Relaxed structures: Na4SnSe4

Films of Na4SnSe4 with (001) faces were cut to different thicknesses. Each has the bulk's composition, and bare surfaces. The in-plane lattice was held at the bulk's, and all atoms relaxed.

Na4SnSe4 (P-421c), relaxed in r2SCAN (VASP):
{"group": "P-42_1c", "cell": {"a": 8.16, "c": 7.282}, "sites": [["Na", "8e", 0.0952, 0.302, 0.5274], ["Se", "8e", 0.0952, 0.7573, 0.1912], ["Sn", "2a", 0, 0, 0]]}

The (001) surface of Na4SnSe4 (P-421c), 3.6 Å film, relaxed in r2SCAN (VASP):
9
Lattice="8.1576 0 0 0 8.1576 0 0 0 15.7743" pbc="T T F"
Se 1.975 1.131 6.677
Se 6.183 7.026 6.677
Na 4.922 1.346 7.269
Na 3.236 6.812 7.269
Sn 0 0 7.887
Na 1.346 3.236 8.505
Na 6.812 4.922 8.505
Se 7.026 1.975 9.097
Se 1.131 6.183 9.097

The (001) surface of Na4SnSe4 (P-421c), 3.6 Å film, relaxed in PBEsol (GPAW):
9
Lattice="8.1278 0 0 0 8.1278 0 0 0 15.7743" pbc="T T F"
Se 1.958 1.134 6.659
Se 6.17 6.994 6.659
Na 4.911 1.342 7.266
Na 3.217 6.786 7.266
Sn 0 0 7.887
Na 1.342 3.217 8.508
Na 6.786 4.911 8.508
Se 6.994 1.958 9.115
Se 1.134 6.17 9.115

The (001) surface of Na4SnSe4 (P-421c), 7.3 Å film, relaxed in r2SCAN (VASP):
18
Lattice="8.1576 0 0 0 8.1576 0 0 0 19.3997" pbc="T T F"
Se 2.025 0.85 6.479
Se 6.133 7.307 6.479
Sn 0 0 7.713
Na 4.748 1.395 7.731
Na 3.41 6.762 7.731
Na 1.537 3.172 8.191
Na 6.621 4.986 8.191
Se 7.264 1.998 9.125
Se 0.893 6.159 9.125
Se 3.185 2.08 10.275
Se 4.972 6.077 10.275
Na 5.616 0.907 11.209
Na 2.542 7.251 11.209
Na 0.669 2.683 11.668
Sn 4.079 4.079 11.687
Na 7.489 5.474 11.668
Se 6.104 3.228 12.921
Se 2.054 4.929 12.921

The (001) surface of Na4SnSe4 (P-421c), 7.3 Å film, relaxed in PBEsol (GPAW):
18
Lattice="8.1278 0 0 0 8.1278 0 0 0 19.3997" pbc="T T F"
Se 2.021 0.845 6.486
Se 6.107 7.283 6.486
Sn 0 0 7.733
Na 4.737 1.394 7.751
Na 3.391 6.734 7.751
Na 1.532 3.17 8.178
Na 6.595 4.957 8.178
Se 7.239 1.996 9.143
Se 0.888 6.131 9.143
Se 3.176 2.067 10.257
Se 4.952 6.06 10.257
Na 5.596 0.893 11.222
Na 2.532 7.234 11.222
Na 0.673 2.67 11.649
Na 7.455 5.457 11.649
Sn 4.064 4.064 11.667
Se 6.085 3.219 12.913
Se 2.043 4.909 12.913

The (001) surface of Na4SnSe4 (P-421c), 10.9 Å film, relaxed in r2SCAN (VASP):
27
Lattice="8.1576 0 0 0 8.1576 0 0 0 23.0251" pbc="T T F"
Se 2.006 0.846 6.483
Se 6.151 7.312 6.483
Na 4.791 1.406 7.695
Na 3.366 6.752 7.695
Sn 0 0 7.752
Na 1.52 3.181 8.164
Na 6.638 4.977 8.164
Se 7.276 1.985 9.18
Se 0.882 6.173 9.18
Se 3.28 2.095 10.136
Se 4.878 6.062 10.136
Na 5.679 0.725 11.318
Na 2.478 7.433 11.318
Sn 4.079 4.079 11.513
Na 0.725 2.478 11.707
Na 7.433 5.679 11.707
Se 6.062 3.28 12.889
Se 2.095 4.878 12.889
Se 1.985 0.882 13.845
Se 6.173 7.276 13.845
Na 4.977 1.52 14.861
Na 3.181 6.638 14.861
Sn 0 0 15.273
Na 1.406 3.366 15.33
Na 6.752 4.791 15.33
Se 7.312 2.006 16.542
Se 0.846 6.151 16.542

The (001) surface of Na4SnSe4 (P-421c), 14.5 Å film, relaxed in r2SCAN (VASP):
36
Lattice="8.1576 0 0 0 8.1576 0 0 0 26.6505" pbc="T T F"
Se 2.009 0.846 6.482
Se 6.148 7.312 6.482
Sn 0 0 7.745
Na 4.79 1.416 7.679
Na 3.367 6.742 7.679
Na 1.521 3.185 8.166
Na 6.637 4.973 8.166
Se 7.279 1.997 9.162
Se 0.878 6.161 9.162
Se 3.286 2.109 10.137
Se 4.872 6.049 10.137
Na 5.687 0.778 11.285
Na 2.471 7.38 11.285
Sn 4.079 4.079 11.538
Na 0.742 2.493 11.699
Na 7.416 5.665 11.699
Se 6.058 3.286 12.924
Se 2.1 4.871 12.924
Se 1.979 0.792 13.726
Se 6.179 7.365 13.726
Na 4.821 1.586 14.952
Na 3.337 6.572 14.952
Sn 0 0 15.113
Na 1.608 3.301 15.365
Na 6.549 4.857 15.365
Se 7.365 1.97 16.514
Se 0.793 6.187 16.514
Se 3.201 2.082 17.489
Se 4.957 6.075 17.489
Na 5.599 0.894 18.485
Na 2.558 7.264 18.485
Sn 4.079 4.079 18.906
Na 0.711 2.663 18.971
Na 7.446 5.495 18.971
Se 6.088 3.233 20.169
Se 2.069 4.924 20.169

The (001) surface of Na4SnSe4 (P-421c), 14.5 Å film, relaxed in PBEsol (GPAW):
36
Lattice="8.1278 0 0 0 8.1278 0 0 0 26.6505" pbc="T T F"
Se 2.002 0.849 6.503
Se 6.126 7.279 6.503
Na 4.776 1.401 7.707
Na 3.352 6.727 7.707
Sn 0 0 7.777
Na 1.522 3.19 8.177
Na 6.606 4.938 8.177
Se 7.246 1.998 9.182
Se 0.881 6.13 9.182
Se 3.267 2.095 10.144
Se 4.861 6.033 10.144
Na 5.656 0.775 11.3
Na 2.472 7.353 11.3
Sn 4.064 4.064 11.547
Na 0.723 2.476 11.691
Na 7.405 5.652 11.691
Se 6.045 3.268 12.93
Se 2.083 4.86 12.93
Se 1.981 0.796 13.721
Se 6.147 7.332 13.721
Na 4.787 1.588 14.96
Na 3.341 6.54 14.96
Sn 0 0 15.103
Na 1.592 3.289 15.35
Na 6.536 4.839 15.35
Se 7.331 1.969 16.507
Se 0.797 6.159 16.507
Se 3.182 2.066 17.468
Se 4.945 6.061 17.468
Na 5.586 0.874 18.473
Na 2.542 7.254 18.473
Na 0.712 2.663 18.943
Sn 4.064 4.064 18.874
Na 7.416 5.465 18.943
Se 6.066 3.215 20.148
Se 2.062 4.913 20.148
